Relaxed structures: WMo2Se4Te2

In WMo2Se4Te2, every W atom was replaced by Nb or Pt. Each began in the structure of WMo2Se4Te2, and the atoms and the lattice relaxed within its symmetry.

WMo2Se4Te2 (P-6m2), unstable to distortion according to a learned potential, relaxed in r2SCAN+D3(BJ) (VASP):
{"group": "P-6m2", "cell": {"a": 3.377, "c": 20.666}, "sites": [["Mo", "2h", "1/3", "2/3", 0.3297], ["Se", "2g", 0, 0, 0.2506], ["Se", "2g", 0, 0, 0.4087], ["Te", "2h", "1/3", "2/3", 0.0902], ["W", "1a", 0, 0, 0]]}

WMo2Se4Te2 (P-6m2), unstable to distortion according to a learned potential, relaxed in rev-vdW-DF2 (VASP):
{"group": "P-6m2", "cell": {"a": 3.378, "c": 20.684}, "sites": [["Mo", "2h", "1/3", "2/3", 0.3291], ["Se", "2g", 0, 0, 0.2492], ["Se", "2g", 0, 0, 0.4089], ["Te", "2h", "1/3", "2/3", 0.0913], ["W", "1a", 0, 0, 0]]}

WMo2Se4Te2 (P-6m2), unstable to distortion according to a learned potential, relaxed in SCAN+rVV10 (VASP):
{"group": "P-6m2", "cell": {"a": 3.361, "c": 20.944}, "sites": [["Mo", "2h", "1/3", "2/3", 0.3268], ["Se", "2g", 0, 0, 0.2486], ["Se", "2g", 0, 0, 0.4049], ["Te", "2h", "1/3", "2/3", 0.0887], ["W", "1a", 0, 0, 0]]}

WMo2Se4Te2 (P-6m2), unstable to distortion according to a learned potential, relaxed in LDA (SIESTA):
{"group": "P-6m2", "cell": {"a": 3.35, "c": 20.252}, "sites": [["Mo", "2h", "1/3", "2/3", 0.3276], ["Se", "2g", 0, 0, 0.2459], ["Se", "2g", 0, 0, 0.4092], ["Te", "2h", "1/3", "2/3", 0.0932], ["W", "1a", 0, 0, 0]]}

NbMo2Se4Te2 (P-6m2), spin-polarized, unstable to distortion according to a learned potential, relaxed in rev-vdW-DF2 (VASP):
{"group": "P-6m2", "cell": {"a": 3.379, "c": 20.971}, "sites": [["Mo", "2h", "1/3", "2/3", 0.3316], ["Nb", "1a", 0, 0, 0], ["Se", "2g", 0, 0, 0.2527], ["Se", "2g", 0, 0, 0.4102], ["Te", "2h", "1/3", "2/3", 0.0954]]}

NbMo2Se4Te2 (P-6m2), spin-polarized, unstable to distortion according to a learned potential, relaxed in SCAN+rVV10 (VASP):
{"group": "P-6m2", "cell": {"a": 3.366, "c": 21.212}, "sites": [["Mo", "2h", "1/3", "2/3", 0.3309], ["Nb", "1a", 0, 0, 0], ["Se", "2g", 0, 0, 0.2539], ["Se", "2g", 0, 0, 0.408], ["Te", "2h", "1/3", "2/3", 0.0933]]}

NbMo2Se4Te2 (P-6m2), spin-polarized, unstable to distortion according to a learned potential, relaxed in LDA (SIESTA):
{"group": "P-6m2", "cell": {"a": 3.348, "c": 20.575}, "sites": [["Mo", "2h", "1/3", "2/3", 0.3304], ["Nb", "1a", 0, 0, 0], ["Se", "2g", 0, 0, 0.2499], ["Se", "2g", 0, 0, 0.4107], ["Te", "2h", "1/3", "2/3", 0.0972]]}

PtMo2Se4Te2 (P-6m2), unstable to distortion according to a learned potential, relaxed in rev-vdW-DF2 (VASP):
{"group": "P-6m2", "cell": {"a": 3.365, "c": 20.798}, "sites": [["Mo", "2h", "1/3", "2/3", 0.3297], ["Pt", "1a", 0, 0, 0], ["Se", "2g", 0, 0, 0.25], ["Se", "2g", 0, 0, 0.4093], ["Te", "2h", "1/3", "2/3", 0.094]]}

PtMo2Se4Te2 (P-6m2), unstable to distortion according to a learned potential, relaxed in SCAN+rVV10 (VASP):
{"group": "P-6m2", "cell": {"a": 3.369, "c": 20.747}, "sites": [["Mo", "2h", "1/3", "2/3", 0.3287], ["Pt", "1a", 0, 0, 0], ["Se", "2g", 0, 0, 0.25], ["Se", "2g", 0, 0, 0.4074], ["Te", "2h", "1/3", "2/3", 0.0896]]}

PtMo2Se4Te2 (P-6m2), unstable to distortion according to a learned potential, relaxed in LDA (SIESTA):
{"group": "P-6m2", "cell": {"a": 3.33, "c": 20.442}, "sites": [["Mo", "2h", "1/3", "2/3", 0.3289], ["Pt", "1a", 0, 0, 0], ["Se", "2g", 0, 0, 0.2476], ["Se", "2g", 0, 0, 0.4101], ["Te", "2h", "1/3", "2/3", 0.096]]}
